Relaxed structures: Au3Cu

In Au3Cu, one Cu atom in 8 was replaced by Fe, Co or Cd. All runs used one cell of 32 atoms, in which the atoms and the lattice relaxed.

Au3Cu (P4/mmm), relaxed in PBEsol (Quantum ESPRESSO):
{"group": "P4/mmm", "cell": {"a": 2.869, "c": 7.569}, "sites": [["Au", "1c", 0.5, 0.5, 0], ["Au", "2g", 0, 0, 0.274], ["Cu", "1d", 0.5, 0.5, 0.5]]}

Fe substituting for Cu in Au3Cu (P4/mmm), 1 in 8, spin-polarized, relaxed in PBEsol (Quantum ESPRESSO):
{"group": "I4/mmm", "cell": {"a": 8.103, "c": 15.219}, "sites": [["Au", "4d", 0, 0.5, 0.25], ["Au", "4e", 0, 0, 0.2506], ["Au", "8f", 0.25, 0.25, 0.25], ["Au", "16n", 0, 0.2497, 0.3872], ["Au", "16n", 0, 0.2506, 0.1135], ["Cu", "2b", 0, 0, 0.5], ["Cu", "4c", 0, 0.5, 0], ["Cu", "8h", 0.2489, 0.2489, 0], ["Fe", "2a", 0, 0, 0]]}

Co substituting for Cu in Au3Cu (P4/mmm), 1 in 8, spin-polarized, relaxed in PBEsol (Quantum ESPRESSO):
{"group": "I4/mmm", "cell": {"a": 8.134, "c": 15.056}, "sites": [["Au", "4d", 0, 0.5, 0.25], ["Au", "4e", 0, 0, 0.2514], ["Au", "8f", 0.25, 0.25, 0.25], ["Au", "16n", 0, 0.2494, 0.1135], ["Au", "16n", 0, 0.2502, 0.3877], ["Co", "2a", 0, 0, 0], ["Cu", "2b", 0, 0, 0.5], ["Cu", "4c", 0, 0.5, 0], ["Cu", "8h", 0.2475, 0.2475, 0]]}

Cd substituting for Cu in Au3Cu (P4/mmm), 1 in 8, relaxed in PBEsol (Quantum ESPRESSO):
{"group": "I4/mmm", "cell": {"a": 8.109, "c": 15.412}, "sites": [["Au", "4d", 0, 0.5, 0.25], ["Au", "4e", 0, 0, 0.2496], ["Au", "8f", 0.25, 0.25, 0.25], ["Au", "16n", 0, 0.248, 0.3872], ["Au", "16n", 0, 0.257, 0.1171], ["Cd", "2a", 0, 0, 0], ["Cu", "2b", 0, 0, 0.5], ["Cu", "4c", 0, 0.5, 0], ["Cu", "8h", 0.2494, 0.2494, 0.5]]}
